Relaxed structures: MoAl

In MoAl, a fraction x of the Mo atoms was replaced by Nb. Every composition used one cell of 8 atoms with 4 of these sites, and the atoms and the lattice relaxed.

MoAl (P4/nmm), relaxed in r2SCAN (our DFT code):
{"group": "P4/nmm", "origin": 2, "cell": {"a": 3.215, "c": 5.895}, "sites": [["Al", "2c", 0.25, 0.25, 0.3733], ["Mo", "2c", 0.25, 0.25, 0.8841]]}

MoAl (P4/nmm), relaxed in PBEsol (our DFT code):
{"group": "P4/nmm", "origin": 2, "cell": {"a": 3.201, "c": 5.877}, "sites": [["Al", "2c", 0.25, 0.25, 0.6278], ["Mo", "2c", 0.25, 0.25, 0.1161]]}

MoAl (P4/nmm), relaxed in LDA (VASP):
{"group": "P4/nmm", "origin": 2, "cell": {"a": 3.182, "c": 5.846}, "sites": [["Al", "2c", 0.25, 0.25, 0.3722], ["Mo", "2c", 0.25, 0.25, 0.8835]]}

MoAl (P4/nmm), relaxed in TM (VASP):
{"group": "P4/nmm", "origin": 2, "cell": {"a": 3.21, "c": 5.874}, "sites": [["Al", "2c", 0.25, 0.25, 0.6259], ["Mo", "2c", 0.25, 0.25, 0.1171]]}

MoAl (P4/nmm), relaxed in r2SCAN+SOC (our DFT code):
{"group": "P4/nmm", "origin": 2, "cell": {"a": 3.216, "c": 5.895}, "sites": [["Al", "2c", 0.25, 0.25, 0.3733], ["Mo", "2c", 0.25, 0.25, 0.884]]}

MoAl (P4/nmm), relaxed in HSE06 (our DFT code):
{"group": "P4/nmm", "origin": 2, "cell": {"a": 3.208, "c": 5.87}, "sites": [["Al", "2c", 0.25, 0.25, 0.372], ["Mo", "2c", 0.25, 0.25, 0.8849]]}

MoAl (P4/nmm), relaxed in HISS (our DFT code):
{"group": "P4/nmm", "origin": 2, "cell": {"a": 3.198, "c": 5.863}, "sites": [["Al", "2c", 0.25, 0.25, 0.3717], ["Mo", "2c", 0.25, 0.25, 0.8852]]}

NbMo3Al4 (I4mm), relaxed in PBEsol (our DFT code):
{"group": "I4mm", "cell": {"a": 4.612, "c": 11.662}, "sites": [["Al", "2a", 0, 0, 0.0643], ["Al", "2a", 0, 0, 0.5628], ["Al", "4b", 0, 0.5, 0.4391], ["Mo", "2a", 0, 0, 0.3057], ["Mo", "4b", 0, 0.5, 0.1916], ["Nb", "2a", 0, 0, 0.8058]]}

NbMo3Al4 (I4mm), relaxed in TM (VASP):
{"group": "I4mm", "cell": {"a": 4.621, "c": 11.671}, "sites": [["Al", "2a", 0, 0, 0.0635], ["Al", "2a", 0, 0, 0.5621], ["Al", "4b", 0, 0.5, 0.44], ["Mo", "2a", 0, 0, 0.3061], ["Mo", "4b", 0, 0.5, 0.1911], ["Nb", "2a", 0, 0, 0.8063]]}

NbMo3Al4 (I4mm), relaxed in r2SCAN+SOC (our DFT code):
{"group": "I4mm", "cell": {"a": 4.632, "c": 11.719}, "sites": [["Al", "2a", 0, 0, 0.0639], ["Al", "2a", 0, 0, 0.5625], ["Al", "4b", 0, 0.5, 0.4397], ["Mo", "2a", 0, 0, 0.3055], ["Mo", "4b", 0, 0.5, 0.1915], ["Nb", "2a", 0, 0, 0.8057]]}

NbMo3Al4 (I4mm), relaxed in HSE06 (our DFT code):
{"group": "I4mm", "cell": {"a": 4.628, "c": 11.664}, "sites": [["Al", "2a", 0, 0, 0.0643], ["Al", "2a", 0, 0, 0.5632], ["Al", "4b", 0, 0.5, 0.4395], ["Mo", "2a", 0, 0, 0.3047], ["Mo", "4b", 0, 0.5, 0.1919], ["Nb", "2a", 0, 0, 0.8052]]}

NbMoAl2 (P4mm), relaxed in r2SCAN (our DFT code):
{"group": "P4mm", "cell": {"a": 3.328, "c": 5.86}, "sites": [["Al", "1a", 0, 0, 0.3851], ["Al", "1b", 0.5, 0.5, 0.6264], ["Mo", "1a", 0, 0, 0.8818], ["Nb", "1b", 0.5, 0.5, 0.1067]]}

NbMoAl2 (P4mm), relaxed in PBEsol (our DFT code):
{"group": "P4mm", "cell": {"a": 3.313, "c": 5.828}, "sites": [["Al", "1a", 0, 0, 0.3836], ["Al", "1b", 0.5, 0.5, 0.6269], ["Mo", "1a", 0, 0, 0.8824], ["Nb", "1b", 0.5, 0.5, 0.1072]]}

NbMoAl2 (P4mm), relaxed in LDA (VASP):
{"group": "P4mm", "cell": {"a": 3.301, "c": 5.791}, "sites": [["Al", "1a", 0, 0, 0.384], ["Al", "1b", 0.5, 0.5, 0.6267], ["Mo", "1a", 0, 0, 0.8814], ["Nb", "1b", 0.5, 0.5, 0.1079]]}

NbMoAl2 (P4mm), relaxed in TM (VASP):
{"group": "P4mm", "cell": {"a": 3.318, "c": 5.835}, "sites": [["Al", "1a", 0, 0, 0.3851], ["Al", "1b", 0.5, 0.5, 0.6257], ["Mo", "1a", 0, 0, 0.881], ["Nb", "1b", 0.5, 0.5, 0.1082]]}

NbMoAl2 (P4mm), relaxed in r2SCAN+SOC (our DFT code):
{"group": "P4mm", "cell": {"a": 3.328, "c": 5.861}, "sites": [["Al", "1a", 0, 0, 0.385], ["Al", "1b", 0.5, 0.5, 0.6264], ["Mo", "1a", 0, 0, 0.8817], ["Nb", "1b", 0.5, 0.5, 0.1069]]}

NbMoAl2 (P4mm), relaxed in HSE06 (our DFT code):
{"group": "P4mm", "cell": {"a": 3.334, "c": 5.825}, "sites": [["Al", "1a", 0, 0, 0.3839], ["Al", "1b", 0.5, 0.5, 0.6278], ["Mo", "1a", 0, 0, 0.8837], ["Nb", "1b", 0.5, 0.5, 0.1046]]}

NbMoAl2 (P4mm), relaxed in HISS (our DFT code):
{"group": "P4mm", "cell": {"a": 3.325, "c": 5.825}, "sites": [["Al", "1a", 0, 0, 0.3839], ["Al", "1b", 0.5, 0.5, 0.6285], ["Mo", "1a", 0, 0, 0.8835], ["Nb", "1b", 0.5, 0.5, 0.1041]]}

Nb3MoAl4 (I4mm), relaxed in PBEsol (our DFT code):
{"group": "I4mm", "cell": {"a": 4.759, "c": 11.644}, "sites": [["Al", "2a", 0, 0, 0.4392], ["Al", "2a", 0, 0, 0.942], ["Al", "4b", 0, 0.5, 0.0618], ["Mo", "2a", 0, 0, 0.1931], ["Nb", "2a", 0, 0, 0.6944], ["Nb", "4b", 0, 0.5, 0.3039]]}

Nb3MoAl4 (I4mm), relaxed in TM (VASP):
{"group": "I4mm", "cell": {"a": 4.767, "c": 11.651}, "sites": [["Al", "2a", 0, 0, 0.4399], ["Al", "2a", 0, 0, 0.9425], ["Al", "4b", 0, 0.5, 0.0612], ["Mo", "2a", 0, 0, 0.1923], ["Nb", "2a", 0, 0, 0.6937], ["Nb", "4b", 0, 0.5, 0.3046]]}

Nb3MoAl4 (I4mm), relaxed in r2SCAN+SOC (our DFT code):
{"group": "I4mm", "cell": {"a": 4.786, "c": 11.702}, "sites": [["Al", "2a", 0, 0, 0.4399], ["Al", "2a", 0, 0, 0.9425], ["Al", "4b", 0, 0.5, 0.0614], ["Mo", "2a", 0, 0, 0.1927], ["Nb", "2a", 0, 0, 0.6946], ["Nb", "4b", 0, 0.5, 0.3038]]}

Nb3MoAl4 (I4mm), relaxed in HSE06 (our DFT code):
{"group": "I4mm", "cell": {"a": 4.797, "c": 11.63}, "sites": [["Al", "2a", 0, 0, 0.4393], ["Al", "2a", 0, 0, 0.9424], ["Al", "4b", 0, 0.5, 0.0617], ["Mo", "2a", 0, 0, 0.193], ["Nb", "2a", 0, 0, 0.6968], ["Nb", "4b", 0, 0.5, 0.3025]]}

NbAl (P4/nmm), relaxed in r2SCAN (our DFT code):
{"group": "P4/nmm", "origin": 2, "cell": {"a": 3.436, "c": 5.859}, "sites": [["Al", "2c", 0.25, 0.25, 0.3798], ["Nb", "2c", 0.25, 0.25, 0.8905]]}

NbAl (P4/nmm), relaxed in PBEsol (our DFT code):
{"group": "P4/nmm", "origin": 2, "cell": {"a": 3.413, "c": 5.83}, "sites": [["Al", "2c", 0.25, 0.25, 0.3788], ["Nb", "2c", 0.25, 0.25, 0.8903]]}

NbAl (P4/nmm), relaxed in LDA (VASP):
{"group": "P4/nmm", "origin": 2, "cell": {"a": 3.404, "c": 5.791}, "sites": [["Al", "2c", 0.25, 0.25, 0.3792], ["Nb", "2c", 0.25, 0.25, 0.8892]]}

NbAl (P4/nmm), relaxed in TM (VASP):
{"group": "P4/nmm", "origin": 2, "cell": {"a": 3.419, "c": 5.833}, "sites": [["Al", "2c", 0.25, 0.25, 0.3796], ["Nb", "2c", 0.25, 0.25, 0.8885]]}

NbAl (P4/nmm), relaxed in r2SCAN+SOC (our DFT code):
{"group": "P4/nmm", "origin": 2, "cell": {"a": 3.436, "c": 5.858}, "sites": [["Al", "2c", 0.25, 0.25, 0.3797], ["Nb", "2c", 0.25, 0.25, 0.8903]]}

NbAl (P4/nmm), relaxed in HSE06 (our DFT code):
{"group": "P4/nmm", "origin": 2, "cell": {"a": 3.449, "c": 5.821}, "sites": [["Al", "2c", 0.25, 0.25, 0.6206], ["Nb", "2c", 0.25, 0.25, 0.1073]]}
